Relaxed structures: C2H6N10O2

Hydrostatic pressure was applied to C2H6N10O2. The atoms and the lattice relaxed at each pressure.

C2H6N10O2 (P-1), relaxed in r2SCAN+D3(BJ) (our DFT code):
{"group": "P-1", "cell": {"a": 4.758, "b": 5.849, "c": 6.714, "alpha": 98.04, "beta": 92.43, "gamma": 109.3}, "sites": [["C", "2i", 0.0798, 0.9182, 0.0131], ["H", "2i", 0.2386, 0.2828, 0.4433], ["H", "2i", 0.3885, 0.6987, 0.57], ["H", "2i", 0.4901, 0.3524, 0.6595], ["N", "2i", 0.1611, 0.7844, 0.8595], ["N", "2i", 0.1829, 0.8739, 0.1862], ["N", "2i", 0.3137, 0.6577, 0.9374], ["N", "2i", 0.3244, 0.7154, 0.1335], ["N", "2i", 0.4594, 0.3717, 0.5072], ["O", "2i", 0.1178, 0.7739, 0.6653]]}

C2H6N10O2 (P-1), relaxed in vdW-DF3-opt2 (Quantum ESPRESSO):
{"group": "P-1", "cell": {"a": 4.775, "b": 5.821, "c": 6.696, "alpha": 97.54, "beta": 92.19, "gamma": 110.3}, "sites": [["C", "2i", 0.0789, 0.9172, 0.0113], ["H", "2i", 0.2249, 0.2819, 0.4502], ["H", "2i", 0.4027, 0.7095, 0.5656], ["H", "2i", 0.4844, 0.3555, 0.6668], ["N", "2i", 0.1672, 0.7919, 0.8541], ["N", "2i", 0.1739, 0.8631, 0.1845], ["N", "2i", 0.3179, 0.6599, 0.9302], ["N", "2i", 0.3189, 0.7068, 0.1287], ["N", "2i", 0.4515, 0.3701, 0.5113], ["O", "2i", 0.1332, 0.7931, 0.659]]}

C2H6N10O2 (P-1), relaxed in HSE06+D3(BJ) (our DFT code):
{"group": "P-1", "cell": {"a": 4.719, "b": 6.055, "c": 6.826, "alpha": 99.24, "beta": 94.15, "gamma": 106.67}, "sites": [["C", "2i", 0.0825, 0.9208, 0.017], ["H", "2i", 0.2503, 0.2931, 0.4275], ["H", "2i", 0.3733, 0.6828, 0.5821], ["H", "2i", 0.4994, 0.6543, 0.3565], ["N", "2i", 0.1555, 0.7757, 0.8721], ["N", "2i", 0.1959, 0.8919, 0.1914], ["N", "2i", 0.3117, 0.6588, 0.9562], ["N", "2i", 0.3341, 0.7321, 0.1477], ["N", "2i", 0.4688, 0.377, 0.4973], ["O", "2i", 0.1001, 0.7467, 0.6794]]}

C2H6N10O2 (P-1), at 2 GPa, relaxed in r2SCAN+D3(BJ) (our DFT code):
{"group": "P-1", "cell": {"a": 4.707, "b": 5.674, "c": 6.512, "alpha": 96.77, "beta": 90.48, "gamma": 111.24}, "sites": [["C", "2i", 0.0782, 0.9153, 0.0094], ["H", "2i", 0.2116, 0.2845, 0.4591], ["H", "2i", 0.4212, 0.7234, 0.5555], ["H", "2i", 0.4642, 0.3603, 0.6758], ["N", "2i", 0.1664, 0.8512, 0.1824], ["N", "2i", 0.174, 0.7976, 0.8471], ["N", "2i", 0.3137, 0.6961, 0.1208], ["N", "2i", 0.321, 0.6606, 0.9196], ["N", "2i", 0.4395, 0.3686, 0.5175], ["O", "2i", 0.1486, 0.8105, 0.6499]]}

C2H6N10O2 (P-1), at 2 GPa, relaxed in rVV10 (our DFT code):
{"group": "P-1", "cell": {"a": 4.75, "b": 5.707, "c": 6.552, "alpha": 96.79, "beta": 90.55, "gamma": 111.38}, "sites": [["C", "2i", 0.078, 0.9152, 0.0081], ["H", "2i", 0.2089, 0.2835, 0.4629], ["H", "2i", 0.4249, 0.7267, 0.5508], ["H", "2i", 0.4639, 0.3654, 0.6799], ["N", "2i", 0.1639, 0.8478, 0.1806], ["N", "2i", 0.1746, 0.8006, 0.8439], ["N", "2i", 0.3124, 0.6931, 0.1174], ["N", "2i", 0.322, 0.6615, 0.9152], ["N", "2i", 0.4381, 0.3686, 0.5204], ["O", "2i", 0.1514, 0.8177, 0.6454]]}

C2H6N10O2 (P-1), at 2 GPa, relaxed in vdW-DF3-opt2 (Quantum ESPRESSO):
{"group": "P-1", "cell": {"a": 4.725, "b": 5.674, "c": 6.535, "alpha": 96.81, "beta": 90.67, "gamma": 111.82}, "sites": [["C", "2i", 0.078, 0.9151, 0.0088], ["H", "2i", 0.206, 0.2814, 0.462], ["H", "2i", 0.4249, 0.7273, 0.5542], ["H", "2i", 0.467, 0.3625, 0.6793], ["N", "2i", 0.163, 0.8477, 0.1822], ["N", "2i", 0.1764, 0.8006, 0.845], ["N", "2i", 0.3123, 0.6931, 0.1198], ["N", "2i", 0.3238, 0.6614, 0.9173], ["N", "2i", 0.4379, 0.3677, 0.5192], ["O", "2i", 0.1541, 0.8175, 0.6476]]}

C2H6N10O2 (P-1), at 2 GPa, relaxed in HSE06+D3(BJ) (our DFT code):
{"group": "P-1", "cell": {"a": 4.673, "b": 5.77, "c": 6.564, "alpha": 97.63, "beta": 91.55, "gamma": 109.93}, "sites": [["C", "2i", 0.0792, 0.9155, 0.0095], ["H", "2i", 0.2195, 0.2868, 0.4542], ["H", "2i", 0.4079, 0.7139, 0.5584], ["H", "2i", 0.4746, 0.363, 0.6717], ["N", "2i", 0.1683, 0.7921, 0.85], ["N", "2i", 0.1737, 0.8571, 0.1814], ["N", "2i", 0.3167, 0.6592, 0.9229], ["N", "2i", 0.3178, 0.7014, 0.1219], ["N", "2i", 0.4474, 0.3727, 0.5148], ["O", "2i", 0.1358, 0.7969, 0.6542]]}

C2H6N10O2 (P-1), at 4 GPa, relaxed in r2SCAN+D3(BJ) (our DFT code):
{"group": "P-1", "cell": {"a": 4.676, "b": 5.581, "c": 6.408, "alpha": 83.68, "beta": 89.46, "gamma": 67.82}, "sites": [["C", "2i", 0.0779, 0.0855, 0.0095], ["H", "2i", 0.1978, 0.7126, 0.4614], ["H", "2i", 0.4396, 0.2649, 0.5513], ["H", "2i", 0.4462, 0.6406, 0.6802], ["N", "2i", 0.1597, 0.1549, 0.1844], ["N", "2i", 0.1804, 0.1988, 0.8446], ["N", "2i", 0.3099, 0.3096, 0.1211], ["N", "2i", 0.3253, 0.3389, 0.9172], ["N", "2i", 0.4278, 0.6335, 0.5196], ["O", "2i", 0.1619, 0.1793, 0.6453]]}

C2H6N10O2 (P-1), at 4 GPa, relaxed in rVV10 (our DFT code):
{"group": "P-1", "cell": {"a": 4.718, "b": 5.616, "c": 6.456, "alpha": 83.61, "beta": 89.65, "gamma": 67.75}, "sites": [["C", "2i", 0.0778, 0.0855, 0.0082], ["H", "2i", 0.1971, 0.715, 0.4653], ["H", "2i", 0.4401, 0.2632, 0.547], ["H", "2i", 0.4498, 0.6349, 0.684], ["N", "2i", 0.1584, 0.1573, 0.1825], ["N", "2i", 0.1801, 0.1965, 0.8418], ["N", "2i", 0.3096, 0.3117, 0.1177], ["N", "2i", 0.3261, 0.3382, 0.9131], ["N", "2i", 0.4286, 0.6334, 0.5224], ["O", "2i", 0.1626, 0.1736, 0.6413]]}

C2H6N10O2 (P-1), at 4 GPa, relaxed in vdW-DF3-opt2 (Quantum ESPRESSO):
{"group": "P-1", "cell": {"a": 4.692, "b": 5.586, "c": 6.436, "alpha": 83.5, "beta": 89.78, "gamma": 67.35}, "sites": [["C", "2i", 0.0779, 0.0856, 0.009], ["H", "2i", 0.1932, 0.7161, 0.4646], ["H", "2i", 0.4416, 0.2618, 0.5506], ["H", "2i", 0.4525, 0.6376, 0.6835], ["N", "2i", 0.1573, 0.1575, 0.1842], ["N", "2i", 0.1823, 0.1964, 0.8428], ["N", "2i", 0.3094, 0.312, 0.1201], ["N", "2i", 0.3281, 0.3383, 0.9152], ["N", "2i", 0.4276, 0.6341, 0.5213], ["O", "2i", 0.1659, 0.1737, 0.6434]]}

C2H6N10O2 (P-1), at 4 GPa, relaxed in HSE06+D3(BJ) (our DFT code):
{"group": "P-1", "cell": {"a": 4.631, "b": 5.654, "c": 6.445, "alpha": 96.8, "beta": 90.31, "gamma": 111.22}, "sites": [["C", "2i", 0.0785, 0.9139, 0.0078], ["H", "2i", 0.2055, 0.2855, 0.4615], ["H", "2i", 0.4235, 0.7259, 0.5498], ["H", "2i", 0.4595, 0.3665, 0.6802], ["N", "2i", 0.1658, 0.8458, 0.18], ["N", "2i", 0.1752, 0.7985, 0.8437], ["N", "2i", 0.3134, 0.6916, 0.116], ["N", "2i", 0.3214, 0.6604, 0.9142], ["N", "2i", 0.4373, 0.3706, 0.5201], ["O", "2i", 0.1512, 0.8149, 0.6463]]}

C2H6N10O2 (P-1), at 6 GPa, relaxed in r2SCAN+D3(BJ) (our DFT code):
{"group": "P-1", "cell": {"a": 4.678, "b": 5.488, "c": 6.296, "alpha": 83.72, "beta": 88.05, "gamma": 67.09}, "sites": [["C", "2i", 0.0781, 0.0851, 0.0122], ["H", "2i", 0.1828, 0.6984, 0.4537], ["H", "2i", 0.4063, 0.6459, 0.6799], ["H", "2i", 0.4709, 0.2495, 0.5498], ["N", "2i", 0.1525, 0.1533, 0.1921], ["N", "2i", 0.1872, 0.1999, 0.8472], ["N", "2i", 0.3045, 0.3101, 0.1316], ["N", "2i", 0.3285, 0.3407, 0.9244], ["N", "2i", 0.4085, 0.6349, 0.5177], ["O", "2i", 0.1745, 0.1815, 0.6441]]}

C2H6N10O2 (P-1), at 6 GPa, relaxed in rVV10 (our DFT code):
{"group": "P-1", "cell": {"a": 4.706, "b": 5.537, "c": 6.376, "alpha": 83.62, "beta": 88.96, "gamma": 67.1}, "sites": [["C", "2i", 0.0779, 0.0856, 0.0096], ["H", "2i", 0.1866, 0.7105, 0.4641], ["H", "2i", 0.4343, 0.6375, 0.6854], ["H", "2i", 0.4572, 0.2534, 0.5465], ["N", "2i", 0.1542, 0.1579, 0.1867], ["N", "2i", 0.1848, 0.1962, 0.8423], ["N", "2i", 0.3072, 0.3132, 0.1225], ["N", "2i", 0.3294, 0.3388, 0.9157], ["N", "2i", 0.4184, 0.6352, 0.5223], ["O", "2i", 0.1711, 0.172, 0.6397]]}

C2H6N10O2 (P-1), at 6 GPa, relaxed in vdW-DF3-opt2 (Quantum ESPRESSO):
{"group": "P-1", "cell": {"a": 4.678, "b": 5.508, "c": 6.353, "alpha": 83.46, "beta": 89.09, "gamma": 66.7}, "sites": [["C", "2i", 0.078, 0.0857, 0.0102], ["H", "2i", 0.1823, 0.7111, 0.4638], ["H", "2i", 0.4372, 0.6401, 0.6848], ["H", "2i", 0.4597, 0.2516, 0.5503], ["N", "2i", 0.1529, 0.1584, 0.1882], ["N", "2i", 0.1871, 0.196, 0.8431], ["N", "2i", 0.3067, 0.3138, 0.1246], ["N", "2i", 0.3313, 0.339, 0.9174], ["N", "2i", 0.4173, 0.6358, 0.5212], ["O", "2i", 0.1749, 0.1716, 0.6414]]}

C2H6N10O2 (P-1), at 6 GPa, relaxed in HSE06+D3(BJ) (our DFT code):
{"group": "P-1", "cell": {"a": 4.601, "b": 5.574, "c": 6.365, "alpha": 83.58, "beta": 89.57, "gamma": 67.95}, "sites": [["C", "2i", 0.0783, 0.0867, 0.008], ["H", "2i", 0.1949, 0.7135, 0.4635], ["H", "2i", 0.437, 0.2654, 0.5466], ["H", "2i", 0.4472, 0.6341, 0.6837], ["N", "2i", 0.1605, 0.1591, 0.1816], ["N", "2i", 0.1806, 0.1985, 0.842], ["N", "2i", 0.3107, 0.3128, 0.1163], ["N", "2i", 0.3253, 0.339, 0.9125], ["N", "2i", 0.4289, 0.6311, 0.5218], ["O", "2i", 0.1618, 0.1768, 0.6429]]}
